Relaxed structures: CsCl

One point defect at a time was put into CsCl: Cs vacancy; Cl interstitial; H interstitial. The perfect cell has 32 atoms. Its lattice was held, and the atoms relaxed.

A neutral H interstitial in CsCl (Fm-3m), 32-atom cell, spin-polarized, relaxed in PBEsol (GPAW):
{"group": "I-43m", "cell": {"a": 13.775}, "sites": [["Cl", "8c", 0.1241, 0.1241, 0.1241], ["Cl", "24g", 0.124, 0.3746, 0.3746], ["Cs", "8c", 0.1264, 0.1264, 0.8736], ["Cs", "24g", 0.1246, 0.1246, 0.3745], ["H", "2a", 0, 0, 0]]}
